Relaxed structures: HfTa3WC5

Films of HfTa3WC5 with (110) faces were cut to different thicknesses. Each has the bulk's composition, and bare surfaces. The in-plane lattice was held at the bulk's, and all atoms relaxed.

HfTa3WC5 (I4mm), relaxed in PBEsol:
{"group": "I4mm", "cell": {"a": 3.148, "c": 22.222}, "sites": [["C", "2a", 0, 0, 0.1025], ["C", "2a", 0, 0, 0.2994], ["C", "2a", 0, 0, 0.5002], ["C", "2a", 0, 0, 0.7], ["C", "2a", 0, 0, 0.898], ["Hf", "2a", 0, 0, 0.0004], ["Ta", "2a", 0, 0, 0.3988], ["Ta", "2a", 0, 0, 0.6015], ["Ta", "2a", 0, 0, 0.7985], ["W", "2a", 0, 0, 0.2008]]}

The (110) surface of HfTa3WC5 (I4mm), 4.5 Å film, relaxed in r2SCAN:
20
Lattice="11.3934 0.0001 0 -0.8792 4.3887 0 0 0 15.2259" pbc="T T F"
C 11.392 0 6.476
C 4.396 0.881 6.503
C 8.713 1.746 6.476
Hf 10.939 2.192 6.488
C 1.788 2.641 6.473
C 6.134 3.511 6.503
Ta 2.216 0.444 6.612
Ta 3.971 3.078 6.595
Ta 8.299 3.945 6.607
W 6.555 1.313 6.653
Ta 4.41 0.884 8.631
Ta 8.739 1.751 8.619
Ta 1.776 2.638 8.614
W 6.116 3.508 8.573
C 6.574 1.317 8.723
C 3.957 3.075 8.723
Hf 10.5 4.386 8.738
C 2.228 0.446 8.753
C 10.952 2.194 8.75
C 8.273 3.94 8.75

The (110) surface of HfTa3WC5 (I4mm), 4.5 Å film, relaxed in PBEsol:
20
Lattice="11.3316 0 0 -0.8745 4.3651 0 0 0 15.2259" pbc="T T F"
C 4.375 0.877 6.499
C 8.665 1.736 6.475
Hf 10.88 2.18 6.497
C 1.778 2.626 6.472
C 6.1 3.492 6.503
C 10.455 4.365 6.473
Ta 2.202 0.441 6.615
Ta 3.946 3.061 6.598
Ta 8.258 3.924 6.609
W 6.521 1.306 6.654
Ta 4.383 0.878 8.628
Ta 8.695 1.742 8.617
Ta 1.765 2.624 8.611
W 6.084 3.489 8.572
C 6.537 1.31 8.723
C 3.938 3.059 8.727
Hf 10.443 4.362 8.728
C 2.215 0.444 8.753
C 10.892 2.182 8.753
C 8.228 3.919 8.751

The (110) surface of HfTa3WC5 (I4mm), 6.7 Å film, relaxed in r2SCAN:
30
Lattice="11.3934 0.0001 0 -0.8792 4.3887 0 0 0 17.4519" pbc="T T F"
C 0.009 0.002 6.41
C 4.404 0.882 6.431
C 8.696 1.742 6.425
C 1.798 2.643 6.428
C 6.131 3.511 6.424
Hf 10.937 2.191 6.461
Ta 2.224 0.445 6.63
Ta 8.253 3.936 6.649
W 6.566 1.315 6.729
Ta 4.001 3.084 6.664
C 2.231 0.447 8.726
Ta 4.408 0.883 8.726
C 6.587 1.32 8.726
Ta 8.798 1.762 8.726
C 10.947 2.193 8.726
Ta 1.718 2.627 8.726
C 3.944 3.072 8.726
W 6.1 3.505 8.726
C 8.265 3.938 8.726
Hf 10.51 4.388 8.726
W 6.566 1.315 10.723
Ta 2.224 0.445 10.822
Ta 4.001 3.084 10.788
Ta 8.253 3.936 10.803
C 0.009 0.002 11.042
C 4.404 0.882 11.021
C 8.696 1.742 11.027
Hf 10.937 2.191 10.991
C 1.798 2.643 11.023
C 6.131 3.511 11.027

The (110) surface of HfTa3WC5 (I4mm), 6.7 Å film, relaxed in PBEsol:
30
Lattice="11.3316 0 0 -0.8745 4.3651 0 0 0 17.4519" pbc="T T F"
C 0.004 0.001 6.419
C 4.383 0.878 6.44
C 8.65 1.733 6.435
C 1.786 2.628 6.434
C 6.097 3.492 6.437
Hf 10.88 2.18 6.482
Ta 2.209 0.443 6.638
W 6.529 1.308 6.728
Ta 3.969 3.065 6.67
Ta 8.22 3.917 6.654
C 2.216 0.444 8.726
Ta 4.38 0.877 8.726
C 6.548 1.312 8.726
Ta 8.745 1.752 8.726
C 10.888 2.181 8.726
Ta 1.715 2.614 8.726
C 3.928 3.057 8.726
W 6.075 3.487 8.726
C 8.222 3.917 8.726
Hf 10.451 4.364 8.726
W 6.529 1.308 10.724
Ta 2.209 0.443 10.814
Ta 3.969 3.065 10.782
Ta 8.22 3.917 10.798
C 0.004 0.001 11.033
C 4.383 0.878 11.012
C 8.65 1.733 11.017
Hf 10.88 2.18 10.969
C 1.786 2.628 11.018
C 6.097 3.492 11.014

The (110) surface of HfTa3WC5 (I4mm), 8.9 Å film, relaxed in r2SCAN:
40
Lattice="11.3934 0.0001 0 -0.8792 4.3887 0 0 0 19.6778" pbc="T T F"
Hf 10.937 2.191 6.432
C 1.81 2.645 6.432
C 6.124 3.509 6.449
C 10.507 4.387 6.404
C 4.414 0.884 6.484
C 8.684 1.74 6.459
Ta 2.25 0.451 6.612
Ta 8.251 3.935 6.625
W 6.555 1.313 6.743
Ta 3.99 3.082 6.653
C 10.945 2.193 8.643
Hf 0.001 0 8.717
C 2.231 0.447 8.665
C 6.585 1.319 8.712
C 3.945 3.073 8.68
C 8.277 3.941 8.67
Ta 4.41 0.883 8.812
Ta 8.792 1.761 8.789
Ta 1.71 2.625 8.78
W 6.118 3.508 8.809
Ta 2.15 0.431 10.898
W 6.557 1.314 10.869
Ta 3.97 3.078 10.866
Ta 8.352 3.956 10.889
C 4.384 0.878 10.997
C 8.716 1.746 11.008
Hf -0.438 2.195 10.961
C 1.791 2.641 11.013
C 6.145 3.514 10.966
C 10.505 4.387 11.035
W 6.115 3.507 12.935
Ta 4.43 0.887 13.025
Ta 8.69 1.741 13.052
Ta 1.81 2.645 13.066
C 2.25 0.451 13.246
C 6.564 1.315 13.229
C 3.974 3.079 13.194
C 8.244 3.934 13.218
Hf 10.497 4.385 13.245
C 10.946 2.193 13.274

The (110) surface of HfTa3WC5 (I4mm), 8.9 Å film, relaxed in PBEsol:
40
Lattice="11.3316 0 0 -0.8745 4.3651 0 0 0 19.6778" pbc="T T F"
C 1.796 2.63 6.448
C 10.449 4.363 6.417
C 4.391 0.88 6.494
C 8.64 1.731 6.474
Hf 10.879 2.18 6.458
C 6.092 3.491 6.463
Ta 2.231 0.447 6.627
Ta 8.216 3.916 6.638
W 6.519 1.306 6.747
Ta 3.964 3.064 6.663
Hf 11.33 0 8.727
C 2.215 0.444 8.679
C 6.546 1.311 8.727
C 10.888 2.181 8.654
C 3.928 3.057 8.693
C 8.233 3.919 8.684
Ta 4.383 0.878 8.809
Ta 8.736 1.75 8.789
Ta 1.711 2.613 8.78
W 6.088 3.49 8.794
Ta 2.148 0.43 10.898
W 6.526 1.307 10.884
Ta 3.946 3.061 10.869
Ta 8.298 3.933 10.889
C 4.365 0.875 10.985
C 8.67 1.737 10.994
Hf 10.892 2.182 10.951
C 1.777 2.626 10.999
C 6.109 3.494 10.951
C 10.45 4.364 11.024
W 6.082 3.489 12.931
Ta 4.401 0.882 13.015
Ta 8.653 1.733 13.04
Ta 1.794 2.63 13.051
C 2.234 0.447 13.23
C 6.529 1.308 13.215
C 3.954 3.062 13.184
C 8.203 3.913 13.204
Hf 10.442 4.362 13.219
C 10.887 2.181 13.261
